PtAu8 (I4/mmm)

The starting structure is a calculated one from the Alexandria database (agm003300045).

r2SCAN: meta-GGA DFT (VASP), gave the structure
PBEsol: plane-wave DFT (VASP), relaxed for itself
MACE-MPA-0: machine-learned potential, relaxed for itself

Computing times, on virtual CPUs of a shared Intel Xeon server
Method | k-points | One run
r2SCAN (VASP) | 9×9×9 | 7.1 min on 2 CPUs
PBEsol (VASP) | 9×9×9 | 4 min on 1 CPU
MACE-MPA-0 | n/a | under 1 s on 1 CPU
One run is the wall time to compute the 9-atom cell from scratch, at fixed geometry with those k-points, plus any analysis of its bands, orbitals and charges, which differs between methods.

The density of states is a broadened average over interpolated bands, and can be 20% or more from the value at the Fermi level itself.

Formation energy (eV/atom): r2SCAN gives 0.003, PBEsol gives 0.007, MACE-MPA-0 gives 0.013
Volume per atom (Å³): r2SCAN gives 17.29, PBEsol gives 16.74, MACE-MPA-0 gives 17.75
Bulk modulus (GPa): PBEsol gives 186, MACE-MPA-0 gives 146
Density of states at E_F (states/eV per atom): r2SCAN gives 0.28, PBEsol gives 0.30
Shear modulus (GPa): PBEsol gives 29, MACE-MPA-0 gives 24
Debye temperature from elasticity (K): PBEsol gives 161, MACE-MPA-0 gives 149
Highest phonon at Γ (cm⁻¹): PBEsol gives 140, MACE-MPA-0 gives 122

It has no band gap in r2SCAN.

At 0 K, PBEsol finds no imaginary vibration at the zone centre.

The crystal is tetragonal (I4/mmm). Its primitive cell in extended XYZ format, in Å:
9
Lattice="-4.3561 4.3561 2.0498 4.3561 -4.3561 2.0498 4.3561 4.3561 -2.0498" pbc="T T T"
Pt 0 0 0
Au 2.918 2.918 0
Au 1.438 1.438 2.05
Au 1.438 -1.438 2.05
Au -1.438 1.438 2.05
Au 2.891 0 0
Au 5.821 0 0
Au 0 2.891 0
Au 0 5.821 0